Relaxed structures: SiC

The amount of Pb in SiC was varied, by putting it in place of one Si atom (site 2 of 4) in cells of 64 and 16 atoms. In each cell the atoms and the lattice relaxed.

Pb substituting for Si (site 2 of 4) in SiC (P63mc), 3.12% Pb, relaxed in HSE06 (VASP):
{"group": "P3m1", "cell": {"a": 6.182, "c": 20.22}, "sites": [["C", "1a", 0, 0, 0.2326], ["C", "1a", 0, 0, 0.4699], ["C", "1a", 0, 0, 0.8433], ["C", "1b", "1/3", "2/3", 0.0933], ["C", "1b", "1/3", "2/3", 0.5944], ["C", "1c", "2/3", "1/3", 0.3454], ["C", "1c", "2/3", "1/3", 0.7184], ["C", "1c", "2/3", "1/3", 0.9636], ["C", "3d", 0.001, 0.5005, 0.8426], ["C", "3d", 0.1665, 0.3331, 0.7183], ["C", "3d", 0.1668, 0.3337, 0.9676], ["C", "3d", 0.1685, 0.337, 0.3469], ["C", "3d", 0.3332, 0.1666, 0.5944], ["C", "3d", 0.3664, 0.1832, 0.0886], ["C", "3d", 0.5001, 0.0001, 0.2189], ["C", "3d", 0.5003, 0.0007, 0.4706], ["Pb", "1a", 0, 0, 0.1265], ["Si", "1a", 0, 0, 0.3763], ["Si", "1a", 0, 0, 0.7495], ["Si", "1b", "1/3", "2/3", 0.5011], ["Si", "1b", "1/3", "2/3", 0.9991], ["Si", "1c", "2/3", "1/3", 0.251], ["Si", "1c", "2/3", "1/3", 0.6251], ["Si", "1c", "2/3", "1/3", 0.8719], ["Si", "3d", 0.0007, 0.5003, 0.7492], ["Si", "3d", 0.1666, 0.3332, 0.6251], ["Si", "3d", 0.1669, 0.3338, 0.8739], ["Si", "3d", 0.169, 0.3379, 0.2537], ["Si", "3d", 0.3331, 0.1666, 0.5012], ["Si", "3d", 0.3389, 0.1694, 0.9967], ["Si", "3d", 0.5, 0.0001, 0.3775], ["Si", "3d", 0.5013, 0.0026, 0.1238]]}

Pb substituting for Si (site 2 of 4) in SiC (P63mc), 3.12% Pb, relaxed in PBEsol (Quantum ESPRESSO):
{"group": "P3m1", "cell": {"a": 6.195, "c": 20.264}, "sites": [["C", "1a", 0, 0, 0.2329], ["C", "1a", 0, 0, 0.4699], ["C", "1a", 0, 0, 0.8433], ["C", "1b", "1/3", "2/3", 0.0934], ["C", "1b", "1/3", "2/3", 0.5944], ["C", "1c", "2/3", "1/3", 0.3454], ["C", "1c", "2/3", "1/3", 0.7184], ["C", "1c", "2/3", "1/3", 0.9635], ["C", "3d", 0.0011, 0.5005, 0.8425], ["C", "3d", 0.1665, 0.3331, 0.7183], ["C", "3d", 0.1668, 0.3337, 0.9676], ["C", "3d", 0.1685, 0.337, 0.347], ["C", "3d", 0.3332, 0.1666, 0.5944], ["C", "3d", 0.3671, 0.1835, 0.0885], ["C", "3d", 0.5001, 0.0001, 0.2189], ["C", "3d", 0.5003, 0.0007, 0.4706], ["Pb", "1a", 0, 0, 0.1266], ["Si", "1a", 0, 0, 0.3762], ["Si", "1a", 0, 0, 0.7495], ["Si", "1b", "1/3", "2/3", 0.5011], ["Si", "1b", "1/3", "2/3", 0.9991], ["Si", "1c", "2/3", "1/3", 0.251], ["Si", "1c", "2/3", "1/3", 0.6251], ["Si", "1c", "2/3", "1/3", 0.8718], ["Si", "3d", 0.0007, 0.5003, 0.7492], ["Si", "3d", 0.1666, 0.3332, 0.6251], ["Si", "3d", 0.1669, 0.3338, 0.8739], ["Si", "3d", 0.1692, 0.3383, 0.2537], ["Si", "3d", 0.3331, 0.1665, 0.5012], ["Si", "3d", 0.3388, 0.1694, 0.9966], ["Si", "3d", 0.5001, 0.0001, 0.3775], ["Si", "3d", 0.5011, 0.0021, 0.1239]]}

Pb substituting for Si (site 2 of 4) in SiC (P63mc), 3.12% Pb, relaxed in r2SCAN (VASP):
{"group": "P3m1", "cell": {"a": 6.196, "c": 20.268}, "sites": [["C", "1a", 0, 0, 0.233], ["C", "1a", 0, 0, 0.47], ["C", "1a", 0, 0, 0.8433], ["C", "1b", "1/3", "2/3", 0.0933], ["C", "1b", "1/3", "2/3", 0.5944], ["C", "1c", "2/3", "1/3", 0.3455], ["C", "1c", "2/3", "1/3", 0.7184], ["C", "1c", "2/3", "1/3", 0.9636], ["C", "3d", 0.0009, 0.5005, 0.8425], ["C", "3d", 0.1666, 0.3331, 0.7182], ["C", "3d", 0.1668, 0.3336, 0.9676], ["C", "3d", 0.1685, 0.337, 0.347], ["C", "3d", 0.3332, 0.1666, 0.5944], ["C", "3d", 0.3675, 0.1837, 0.0884], ["C", "3d", 0.5001, 0.0002, 0.2189], ["C", "3d", 0.5003, 0.0006, 0.4706], ["Pb", "1a", 0, 0, 0.1266], ["Si", "1a", 0, 0, 0.3764], ["Si", "1a", 0, 0, 0.7495], ["Si", "1b", "1/3", "2/3", 0.5012], ["Si", "1b", "1/3", "2/3", 0.999], ["Si", "1c", "2/3", "1/3", 0.251], ["Si", "1c", "2/3", "1/3", 0.6251], ["Si", "1c", "2/3", "1/3", 0.8719], ["Si", "3d", 0.0007, 0.5003, 0.7492], ["Si", "3d", 0.1666, 0.3332, 0.6251], ["Si", "3d", 0.1669, 0.3338, 0.8738], ["Si", "3d", 0.169, 0.3379, 0.2537], ["Si", "3d", 0.3332, 0.1666, 0.5012], ["Si", "3d", 0.3389, 0.1694, 0.9967], ["Si", "3d", 0.5, 0, 0.3776], ["Si", "3d", 0.5013, 0.0026, 0.1237]]}

Pb substituting for Si (site 2 of 4) in SiC (P63mc), 12.5% Pb, relaxed in HSE06 (VASP):
16
Lattice="3.146 0 0 -1.573 2.7245 0 0 0 20.7424" pbc="T T T"
C 0 0 1.558
Pb 0 1.816 2.612
C 0 1.816 4.887
Si 1.573 0.908 5.47
C 1.573 0.908 7.362
Si 0 1.816 7.976
C 0 1.816 9.858
Si 0 0 10.475
C 0 0 12.357
Si 1.573 0.908 12.973
C 1.573 0.908 14.854
Si 0 1.816 15.476
C 0 1.816 17.364
Si 1.573 0.908 17.979
C 1.573 0.908 19.861
Si 0 0 20.475

Pb substituting for Si (site 2 of 4) in SiC (P63mc), 12.5% Pb, relaxed in PBEsol (Quantum ESPRESSO):
16
Lattice="3.1502 0 0 -1.5751 2.7281 0 0 0 20.7981" pbc="T T T"
C 0 0 1.554
Pb 0 1.819 2.629
C 0 1.819 4.91
Si 1.575 0.909 5.491
C 1.575 0.909 7.387
Si 0 1.819 8.001
C 0 1.819 9.887
Si 0 0 10.504
C 0 0 12.391
Si 1.575 0.909 13.006
C 1.575 0.909 14.893
Si 0 1.819 15.513
C 0 1.819 17.407
Si 1.575 0.909 18.021
C 1.575 0.909 19.909
Si 0 0 20.523

Pb substituting for Si (site 2 of 4) in SiC (P63mc), 12.5% Pb, relaxed in r2SCAN (VASP):
16
Lattice="3.1529 0 0 -1.5765 2.7305 0 0 0 20.8255" pbc="T T T"
C 0 0 1.547
Pb 0 1.82 2.623
C 0 1.82 4.926
Si 1.576 0.91 5.503
C 1.576 0.91 7.401
Si 0 1.82 8.017
C 0 1.82 9.902
Si 0 0 10.521
C 0 0 12.407
Si 1.576 0.91 13.025
C 1.576 0.91 14.91
Si 0 1.82 15.535
C 0 1.82 17.426
Si 1.576 0.91 18.044
C 1.576 0.91 19.93
Si 0 0 20.548
